Relaxed structures: C6H4F8N2O6

Biaxial strain was applied to C6H4F8N2O6 in the (100) plane. Positive strain is tensile. The atoms and the rest of the lattice relaxed, so that the only stress is the imposed one.

C6H4F8N2O6 (P-1), relaxed in r2SCAN+rVV10 (our DFT code):
{"group": "P-1", "cell": {"a": 4.9, "b": 6.298, "c": 8.75, "alpha": 84.58, "beta": 83.99, "gamma": 79.76}, "sites": [["C", "2i", 0.0002, 0.2845, 0.3435], ["C", "2i", 0.1109, 0.4168, 0.4576], ["C", "2i", 0.2407, 0.1387, 0.261], ["F", "2i", 0.1456, 0.58, 0.7589], ["F", "2i", 0.1794, 0.834, 0.5739], ["F", "2i", 0.2376, 0.2746, 0.5638], ["F", "2i", 0.3029, 0.5235, 0.3768], ["H", "2i", 0.3516, 0.2381, 0.1754], ["H", "2i", 0.3817, 0.0522, 0.3432], ["N", "2i", 0.3164, 0.8308, 0.1164], ["O", "2i", 0.1137, 0.9916, 0.1895], ["O", "2i", 0.2123, 0.7074, 0.0554], ["O", "2i", 0.4425, 0.1602, 0.8747]]}

C6H4F8N2O6 (P-1), -0.8% biaxial strain in the (100) plane, relaxed in HSE06+D3 (VASP):
{"group": "P-1", "cell": {"a": 5.026, "b": 6.277, "c": 8.945, "alpha": 86.38, "beta": 84.73, "gamma": 80.55}, "sites": [["C", "2i", 0.001, 0.7154, 0.6584], ["C", "2i", 0.1075, 0.4193, 0.4557], ["C", "2i", 0.2336, 0.1449, 0.2572], ["F", "2i", 0.1493, 0.5821, 0.7546], ["F", "2i", 0.1697, 0.839, 0.5803], ["F", "2i", 0.2387, 0.2787, 0.555], ["F", "2i", 0.2887, 0.531, 0.3785], ["H", "2i", 0.3357, 0.247, 0.1752], ["H", "2i", 0.3751, 0.0628, 0.3352], ["N", "2i", 0.3061, 0.8339, 0.1169], ["O", "2i", 0.1149, 0.9924, 0.1849], ["O", "2i", 0.2064, 0.7058, 0.0556], ["O", "2i", 0.4583, 0.1567, 0.8726]]}

C6H4F8N2O6 (P-1), -0.8% biaxial strain in the (100) plane, relaxed in rVV10 (our DFT code):
{"group": "P-1", "cell": {"a": 4.949, "b": 6.283, "c": 8.787, "alpha": 86.3, "beta": 87.5, "gamma": 79.92}, "sites": [["C", "2i", 0.0175, 0.719, 0.6587], ["C", "2i", 0.1054, 0.4158, 0.4564], ["C", "2i", 0.2118, 0.1371, 0.2538], ["F", "2i", 0.1807, 0.5815, 0.7578], ["F", "2i", 0.1859, 0.8413, 0.5762], ["F", "2i", 0.2462, 0.2724, 0.5612], ["F", "2i", 0.2894, 0.5243, 0.3762], ["H", "2i", 0.3054, 0.2391, 0.1678], ["H", "2i", 0.367, 0.0542, 0.3327], ["N", "2i", 0.2866, 0.8114, 0.113], ["O", "2i", 0.0803, 0.9834, 0.1833], ["O", "2i", 0.1782, 0.6773, 0.0588], ["O", "2i", 0.4735, 0.1714, 0.8802]]}

C6H4F8N2O6 (P-1), -0.8% biaxial strain in the (100) plane, relaxed in r2SCAN+D3(BJ) (our DFT code):
{"group": "P-1", "cell": {"a": 4.986, "b": 6.33, "c": 8.761, "alpha": 84.94, "beta": 83.94, "gamma": 80.31}, "sites": [["C", "2i", 0.0006, 0.2846, 0.3433], ["C", "2i", 0.1089, 0.4176, 0.4576], ["C", "2i", 0.2374, 0.1413, 0.2608], ["F", "2i", 0.1422, 0.5822, 0.7585], ["F", "2i", 0.1756, 0.8344, 0.5747], ["F", "2i", 0.2325, 0.2776, 0.5634], ["F", "2i", 0.2982, 0.5242, 0.3773], ["H", "2i", 0.347, 0.2404, 0.1761], ["H", "2i", 0.3746, 0.0569, 0.343], ["N", "2i", 0.3146, 0.8334, 0.1171], ["O", "2i", 0.1147, 0.9935, 0.1884], ["O", "2i", 0.2135, 0.7097, 0.0554], ["O", "2i", 0.4493, 0.1568, 0.8721]]}

C6H4F8N2O6 (P-1), -0.8% biaxial strain in the (100) plane, relaxed in r2SCAN+rVV10 (our DFT code):
{"group": "P-1", "cell": {"a": 4.907, "b": 6.228, "c": 8.695, "alpha": 84.74, "beta": 84.57, "gamma": 80.61}, "sites": [["C", "2i", 0.0035, 0.7158, 0.6585], ["C", "2i", 0.1095, 0.4174, 0.4571], ["C", "2i", 0.235, 0.1417, 0.2571], ["F", "2i", 0.1521, 0.5792, 0.7597], ["F", "2i", 0.1799, 0.8389, 0.5759], ["F", "2i", 0.237, 0.274, 0.5632], ["F", "2i", 0.3003, 0.5276, 0.3767], ["H", "2i", 0.3416, 0.2449, 0.171], ["H", "2i", 0.3785, 0.0568, 0.339], ["N", "2i", 0.3127, 0.8277, 0.1153], ["O", "2i", 0.1098, 0.99, 0.1852], ["O", "2i", 0.2104, 0.6997, 0.0546], ["O", "2i", 0.4477, 0.1601, 0.8737]]}

C6H4F8N2O6 (P-1), +0.8% biaxial strain in the (100) plane, relaxed in HSE06+D3 (VASP):
{"group": "P-1", "cell": {"a": 5.012, "b": 6.378, "c": 9.089, "alpha": 86.38, "beta": 84.13, "gamma": 79.34}, "sites": [["C", "2i", 0.0016, 0.2853, 0.345], ["C", "2i", 0.1089, 0.4186, 0.4562], ["C", "2i", 0.2382, 0.1414, 0.2625], ["F", "2i", 0.1451, 0.5827, 0.751], ["F", "2i", 0.17, 0.8321, 0.5771], ["F", "2i", 0.2415, 0.2795, 0.554], ["F", "2i", 0.2905, 0.5258, 0.3785], ["H", "2i", 0.3451, 0.2385, 0.182], ["H", "2i", 0.3776, 0.0566, 0.3396], ["N", "2i", 0.3063, 0.8393, 0.1185], ["O", "2i", 0.1159, 0.9958, 0.1909], ["O", "2i", 0.2032, 0.7181, 0.0571], ["O", "2i", 0.4556, 0.1562, 0.8741]]}

C6H4F8N2O6 (P-1), +0.8% biaxial strain in the (100) plane, relaxed in rVV10 (our DFT code):
{"group": "P-1", "cell": {"a": 4.934, "b": 6.384, "c": 8.926, "alpha": 86.33, "beta": 86.7, "gamma": 78.88}, "sites": [["C", "2i", 0.011, 0.7185, 0.6558], ["C", "2i", 0.1076, 0.4155, 0.4571], ["C", "2i", 0.2225, 0.1332, 0.2607], ["F", "2i", 0.1692, 0.583, 0.7559], ["F", "2i", 0.1847, 0.8343, 0.5744], ["F", "2i", 0.248, 0.2742, 0.5609], ["F", "2i", 0.293, 0.5199, 0.3772], ["H", "2i", 0.3245, 0.2298, 0.1772], ["H", "2i", 0.3725, 0.0479, 0.3402], ["N", "2i", 0.2973, 0.8178, 0.1146], ["O", "2i", 0.0899, 0.9861, 0.1897], ["O", "2i", 0.1878, 0.6903, 0.0587], ["O", "2i", 0.4611, 0.1684, 0.8802]]}

C6H4F8N2O6 (P-1), +0.8% biaxial strain in the (100) plane, relaxed in r2SCAN+D3(BJ) (our DFT code):
{"group": "P-1", "cell": {"a": 4.971, "b": 6.432, "c": 8.903, "alpha": 84.94, "beta": 83.32, "gamma": 79.21}, "sites": [["C", "2i", 0.0036, 0.2853, 0.3468], ["C", "2i", 0.1105, 0.4171, 0.4581], ["C", "2i", 0.2422, 0.1382, 0.2664], ["F", "2i", 0.1373, 0.5833, 0.7549], ["F", "2i", 0.1757, 0.8278, 0.5714], ["F", "2i", 0.2351, 0.2791, 0.5625], ["F", "2i", 0.3003, 0.5195, 0.3775], ["H", "2i", 0.3569, 0.2321, 0.1833], ["H", "2i", 0.3769, 0.0516, 0.3478], ["N", "2i", 0.3156, 0.8392, 0.119], ["O", "2i", 0.1162, 0.9969, 0.1949], ["O", "2i", 0.2112, 0.7219, 0.0575], ["O", "2i", 0.4459, 0.1552, 0.8733]]}

C6H4F8N2O6 (P-1), +0.8% biaxial strain in the (100) plane, relaxed in r2SCAN+rVV10 (our DFT code):
{"group": "P-1", "cell": {"a": 4.891, "b": 6.328, "c": 8.834, "alpha": 84.74, "beta": 83.99, "gamma": 79.48}, "sites": [["C", "2i", 0.0002, 0.2849, 0.3447], ["C", "2i", 0.1112, 0.4168, 0.4577], ["C", "2i", 0.241, 0.1382, 0.2629], ["F", "2i", 0.1458, 0.5802, 0.7568], ["F", "2i", 0.1798, 0.8321, 0.5734], ["F", "2i", 0.2391, 0.2752, 0.5626], ["F", "2i", 0.3027, 0.5226, 0.3774], ["H", "2i", 0.3527, 0.2361, 0.1783], ["H", "2i", 0.382, 0.0512, 0.3442], ["N", "2i", 0.3152, 0.8332, 0.1172], ["O", "2i", 0.1126, 0.9929, 0.1918], ["O", "2i", 0.2098, 0.7116, 0.0564], ["O", "2i", 0.443, 0.1585, 0.8749]]}

C6H4F8N2O6 (P-1), +1.6% biaxial strain in the (100) plane, relaxed in HSE06+D3 (VASP):
{"group": "P-1", "cell": {"a": 5.005, "b": 6.428, "c": 9.162, "alpha": 86.39, "beta": 83.85, "gamma": 78.78}, "sites": [["C", "2i", 0.0034, 0.2856, 0.3467], ["C", "2i", 0.1097, 0.4183, 0.4565], ["C", "2i", 0.2413, 0.14, 0.2652], ["F", "2i", 0.1426, 0.5833, 0.7492], ["F", "2i", 0.1694, 0.8291, 0.5755], ["F", "2i", 0.2429, 0.2802, 0.5537], ["F", "2i", 0.2915, 0.5235, 0.3788], ["H", "2i", 0.3507, 0.2347, 0.1857], ["H", "2i", 0.3793, 0.054, 0.3421], ["N", "2i", 0.3087, 0.8425, 0.1194], ["O", "2i", 0.1181, 0.9975, 0.1938], ["O", "2i", 0.2047, 0.7245, 0.0578], ["O", "2i", 0.4522, 0.1549, 0.8742]]}

C6H4F8N2O6 (P-1), +1.6% biaxial strain in the (100) plane, relaxed in rVV10 (our DFT code):
{"group": "P-1", "cell": {"a": 4.927, "b": 6.434, "c": 8.997, "alpha": 86.33, "beta": 86.01, "gamma": 78.48}, "sites": [["C", "2i", 0.0058, 0.7183, 0.6544], ["C", "2i", 0.1093, 0.4155, 0.4575], ["C", "2i", 0.2306, 0.1317, 0.2639], ["F", "2i", 0.1605, 0.5841, 0.755], ["F", "2i", 0.1828, 0.8313, 0.5738], ["F", "2i", 0.2482, 0.2756, 0.5609], ["F", "2i", 0.2962, 0.5183, 0.3779], ["H", "2i", 0.3377, 0.2259, 0.1818], ["H", "2i", 0.3769, 0.0455, 0.3436], ["N", "2i", 0.3071, 0.8216, 0.1151], ["O", "2i", 0.0983, 0.9878, 0.1923], ["O", "2i", 0.1978, 0.6975, 0.0578], ["O", "2i", 0.4505, 0.1664, 0.8798]]}

C6H4F8N2O6 (P-1), +1.6% biaxial strain in the (100) plane, relaxed in r2SCAN+D3(BJ) (our DFT code):
{"group": "P-1", "cell": {"a": 4.968, "b": 6.483, "c": 8.973, "alpha": 84.95, "beta": 83.09, "gamma": 78.7}, "sites": [["C", "2i", 0.005, 0.2857, 0.3485], ["C", "2i", 0.1112, 0.4169, 0.4584], ["C", "2i", 0.2444, 0.137, 0.2693], ["F", "2i", 0.135, 0.5838, 0.753], ["F", "2i", 0.1755, 0.8246, 0.5699], ["F", "2i", 0.2364, 0.28, 0.5621], ["F", "2i", 0.301, 0.5174, 0.3778], ["H", "2i", 0.3615, 0.2285, 0.187], ["H", "2i", 0.3776, 0.0494, 0.3503], ["N", "2i", 0.3158, 0.8426, 0.12], ["O", "2i", 0.1169, 0.9989, 0.198], ["O", "2i", 0.21, 0.7285, 0.0584], ["O", "2i", 0.4447, 0.1539, 0.8735]]}

C6H4F8N2O6 (P-1), +1.6% biaxial strain in the (100) plane, relaxed in r2SCAN+rVV10 (our DFT code):
{"group": "P-1", "cell": {"a": 4.887, "b": 6.378, "c": 8.905, "alpha": 84.75, "beta": 83.61, "gamma": 78.97}, "sites": [["C", "2i", 0.0026, 0.2851, 0.3464], ["C", "2i", 0.1121, 0.4166, 0.458], ["C", "2i", 0.2445, 0.1364, 0.2659], ["F", "2i", 0.1416, 0.5811, 0.7552], ["F", "2i", 0.1793, 0.8288, 0.572], ["F", "2i", 0.2401, 0.2762, 0.5623], ["F", "2i", 0.3041, 0.5204, 0.3777], ["H", "2i", 0.3597, 0.2316, 0.1823], ["H", "2i", 0.3834, 0.0482, 0.347], ["N", "2i", 0.3167, 0.8362, 0.118], ["O", "2i", 0.1147, 0.9946, 0.195], ["O", "2i", 0.2096, 0.7183, 0.057], ["O", "2i", 0.4404, 0.1579, 0.8754]]}

C6H4F8N2O6 (P-1), +1.6% biaxial strain in the (100) plane, other dimensions held, relaxed in HSE06+D3 (VASP):
{"group": "P-1", "cell": {"a": 5.021, "b": 6.428, "c": 9.166, "alpha": 86.38, "beta": 84.39, "gamma": 79.68}, "sites": [["C", "2i", 0.0023, 0.2858, 0.3467], ["C", "2i", 0.1086, 0.4194, 0.457], ["C", "2i", 0.2384, 0.1432, 0.2663], ["F", "2i", 0.1431, 0.5845, 0.7495], ["F", "2i", 0.1693, 0.8309, 0.5763], ["F", "2i", 0.2402, 0.2824, 0.5549], ["F", "2i", 0.29, 0.526, 0.3803], ["H", "2i", 0.3475, 0.2392, 0.1875], ["H", "2i", 0.3753, 0.0588, 0.3438], ["N", "2i", 0.3062, 0.8458, 0.1214], ["O", "2i", 0.1165, 0.9992, 0.194], ["O", "2i", 0.2031, 0.7264, 0.0594], ["O", "2i", 0.4565, 0.149, 0.8705]]}

C6H4F8N2O6 (P-1), +1.6% biaxial strain in the (100) plane, other dimensions held, relaxed in rVV10 (our DFT code):
{"group": "P-1", "cell": {"a": 4.941, "b": 6.435, "c": 9.003, "alpha": 86.31, "beta": 86.91, "gamma": 79.58}, "sites": [["C", "2i", 0.0096, 0.7162, 0.6556], ["C", "2i", 0.1075, 0.4175, 0.4574], ["C", "2i", 0.2242, 0.1404, 0.2615], ["F", "2i", 0.168, 0.583, 0.7549], ["F", "2i", 0.1815, 0.8343, 0.5758], ["F", "2i", 0.2471, 0.2778, 0.5602], ["F", "2i", 0.2921, 0.5237, 0.379], ["H", "2i", 0.3249, 0.2383, 0.1791], ["H", "2i", 0.3744, 0.0577, 0.3404], ["N", "2i", 0.3031, 0.8269, 0.1176], ["O", "2i", 0.0944, 0.9923, 0.1904], ["O", "2i", 0.1955, 0.7, 0.0602], ["O", "2i", 0.4565, 0.1578, 0.8743]]}

C6H4F8N2O6 (P-1), +1.6% biaxial strain in the (100) plane, other dimensions held, relaxed in r2SCAN+D3(BJ) (our DFT code):
{"group": "P-1", "cell": {"a": 4.979, "b": 6.483, "c": 8.978, "alpha": 84.94, "beta": 83.51, "gamma": 79.54}, "sites": [["C", "2i", 0.002, 0.2862, 0.3487], ["C", "2i", 0.1097, 0.4179, 0.4585], ["C", "2i", 0.2392, 0.1408, 0.269], ["F", "2i", 0.1394, 0.5844, 0.7522], ["F", "2i", 0.1761, 0.8266, 0.5697], ["F", "2i", 0.2346, 0.2817, 0.5622], ["F", "2i", 0.2987, 0.5199, 0.3782], ["H", "2i", 0.3541, 0.2341, 0.1866], ["H", "2i", 0.3735, 0.0549, 0.3497], ["N", "2i", 0.3093, 0.8454, 0.1219], ["O", "2i", 0.112, 0.0011, 0.1979], ["O", "2i", 0.2034, 0.7299, 0.0606], ["O", "2i", 0.4524, 0.1493, 0.8704]]}

C6H4F8N2O6 (P-1), +1.6% biaxial strain in the (100) plane, other dimensions held, relaxed in r2SCAN+rVV10 (our DFT code):
{"group": "P-1", "cell": {"a": 4.902, "b": 6.379, "c": 8.91, "alpha": 84.73, "beta": 84.04, "gamma": 79.62}, "sites": [["C", "2i", 0.0014, 0.2854, 0.3464], ["C", "2i", 0.1111, 0.4175, 0.4582], ["C", "2i", 0.2418, 0.1393, 0.2663], ["F", "2i", 0.1431, 0.5817, 0.7552], ["F", "2i", 0.1787, 0.8304, 0.5725], ["F", "2i", 0.2388, 0.2778, 0.5626], ["F", "2i", 0.302, 0.5229, 0.3785], ["H", "2i", 0.356, 0.2356, 0.1832], ["H", "2i", 0.3803, 0.0522, 0.3477], ["N", "2i", 0.3142, 0.8389, 0.1195], ["O", "2i", 0.1132, 0.9963, 0.1949], ["O", "2i", 0.208, 0.7199, 0.0582], ["O", "2i", 0.4443, 0.1535, 0.8725]]}
